Monoclinic Sc4FeGa from first principles

The starting structure is a calculated one from the Alexandria database (agm005807302).

Method
Our DFT code relaxed the cell in r2SCAN, with our DFT code's soft PAW datasets, plane waves to 500 eV, Gaussian smearing of 0.1 eV. That geometry also served for the hybrid HSE06 (our DFT code). A copy was also relaxed with PBEsol (our DFT code).

Computing times, on virtual CPUs of a shared AMD EPYC server
Method | k-points | One run
r2SCAN (our DFT code) | 5×5×6 | 2 min on 1 CPU
r2SCAN (VASP) | 5×5×6 | not given
PBEsol (our DFT code) | 5×5×6 | 80 s on 1 CPU
mBEEF (VASP) | 5×5×6 | not given
r2SCAN (our DFT code, second run) | 5×5×6 | 80 s on 1 CPU
HSE06 (our DFT code) | 5×5×6 | 1.8 min on 8 CPUs
One run is the wall time to compute the 12-atom cell from scratch, at fixed geometry with those k-points, plus any analysis of its bands, orbitals and charges, which differs between methods.

The properties listed below are for a state with no moment on Fe. HSE06 tends to make a metal's bands too wide and its moments too large, so a GGA is often nearer to measurement. The density of states is a broadened average over interpolated bands, and can be 20% or more from the value at the Fermi level itself.

Properties
Formation energy (eV/atom): r2SCAN gives −0.217, PBEsol gives −0.307
Volume per atom (Å³): r2SCAN gives 20.52, PBEsol gives 19.77
Density of states within 0.4 eV of E_F (states/eV per atom): r2SCAN gives 0.90, HSE06 gives 0.66, PBEsol gives 1.00
Highest phonon at Γ (cm⁻¹): PBEsol gives 277

It has no band gap in r2SCAN. It has none in HSE06 either. The machine-learned potential SevenNet-0 has no result, as it relaxes the parent to another structure.

Stability
At 0 K, PBEsol finds almost no stiffness against one strain.

Structure
The crystal is monoclinic (C2/c). Its primitive cell in extended XYZ format, in Å:
12
Lattice="3.9226 -5.7767 0.0183 3.9226 5.7767 0.0183 -1.5504 0 5.427" pbc="T T T"
Sc 3.917 -3.881 2.961
Sc 2.377 3.881 2.503
Sc 1.602 -3.881 5.216
Sc 4.693 3.881 0.247
Sc 4.185 -0.888 4.923
Sc 2.109 0.888 0.541
Sc 1.334 -0.888 3.254
Sc 4.961 0.888 2.209
Fe 2.76 -5.752 4.089
Fe 3.535 5.752 1.375
Ga 2.76 1.51 4.089
Ga 3.535 -1.51 1.375